Ba3CaCo2O6 (Cm)

The starting structure is that of Sr3CaCu2O6 (Cm), with Cu replaced by Co, and Sr replaced by Ba.

Method
VASP relaxed the atoms and the lattice in PBE+U, with PBE PAW potentials (O, Ca_pv, Co, Ba_sv_GW), a 520 eV cutoff, Gaussian smearing of 0.05 eV, U = 3.32 eV on Co d and 4×3×3 k-points along the computed cell's own vectors. r2SCAN was run once at that geometry, with no U, from the same starting spins. The spins are collinear and spin–orbit coupling is left out, so no moment has an orbital part. An atom's moment is the part within a sphere round it, so the atoms' moments needn't add up to the cell's. In a test, such moments on V to Ni lay typically 0.2 to 0.4 μB from measured ordered moments. In a test, a search of spin orders like the one below ended with antiparallel spins for three in four known antiferromagnets, and with parallel ones for seven in eight ferromagnets.

Computing times, on virtual CPUs of a shared Intel Xeon server
Method | k-points | Work | Runs | Total CPU time
PBE+U (VASP) | 4×3×3 | 1 cell of 24 atoms, relaxed | 17 | 25 h
r2SCAN (VASP) | 4×3×3 | 1 cell of 24 atoms, fixed geometry | 1 | 2.1 h
A total includes any relaxation, mostly from another method's geometry, and further runs for band edges, spin states, other properties or references, whose cells and meshes can differ.

The PBE+U formation energy is against the pure elements, each relaxed by the same method but with no U on Co. It includes the fitted corrections of Wang et al. (2021) that the Materials Project uses: −0.687 eV for each O and −1.638 eV for each Co. In a test on known compounds, such values lay typically 0.05 eV per atom from measured enthalpies, and over 0.18 in one case of ten. It doesn't show whether the crystal is stable against other compounds.

Structure
The crystal is monoclinic (Cm). Its 24-atom cell in extended XYZ format, in Å:
24
Lattice="-6.7003 2.0823 0.0684 1.9848 0 -7.1492 0 -8.3293 0" pbc="T T T"
O -3.888 -4.165 -2.961
O -2.884 -4.165 -6.553
O -0.737 -6.247 -4.414
O -1.866 -6.247 -0.507
O 0.943 -4.165 -3.682
O 1.841 -4.165 -6.983
O -3.888 0 -2.961
O -2.884 0 -6.553
O -0.737 -2.082 -4.414
O -1.866 -2.082 -0.507
O 0.943 0 -3.682
O 1.841 0 -6.983
Ca -0.206 -4.165 -5.766
Ca -0.206 0 -5.766
Co 1.935 -6.247 -7.041
Co 1.019 -6.247 -3.687
Co 1.935 -2.082 -7.041
Co 1.019 -2.082 -3.687
Ba -1.291 -4.165 -2.232
Ba -4.426 -6.247 -1.162
Ba -3.349 -6.247 -4.782
Ba -1.291 0 -2.232
Ba -4.426 -2.082 -1.162
Ba -3.349 -2.082 -4.782

Spin moments in μB, in the same order of atoms:
PBE+U: −0.10 0.11 −0.10 0.10 0.00 0.00 0.10 −0.11 0.10 −0.10 0.00 0.00 0.00 0.00 2.55 −2.55 −2.55 2.55 0.00 0.00 0.00 0.00 0.00 0.00
r2SCAN: 0.14 −0.14 0.13 −0.13 0.00 0.00 −0.14 0.14 −0.13 0.13 0.00 0.00 0.00 0.00 −2.50 2.50 2.50 −2.50 0.00 0.00 0.00 0.00 0.00 0.00

Results
Property | Method and value
Net spin moment of the 24-atom cell | PBE+U gives 0.00 μB, r2SCAN gives 0.01 μB
Formation energy | PBE+U gives −2.388 eV/atom
Volume | PBE+U gives 16.58 Å³ per atom

In PBE+U the state given has antiparallel spins that cancel, and a gap at the computed k-points. Its spins started with sizes of 4 μB on Co. The cell was doubled to hold this order. The crystal was first relaxed from a start with parallel spins, and two other patterns of signs were then tried at that geometry. The lower lay 64 meV per atom of Co below the first state, so it was relaxed in its turn and is the one given. The first had parallel spins, with a net moment of 12.00 μB for this cell. An order that wasn't tried may lie lower. The relaxation kept the symmetry of the atoms and their starting spins. Any distortions of under 0.02 Å were then averaged out.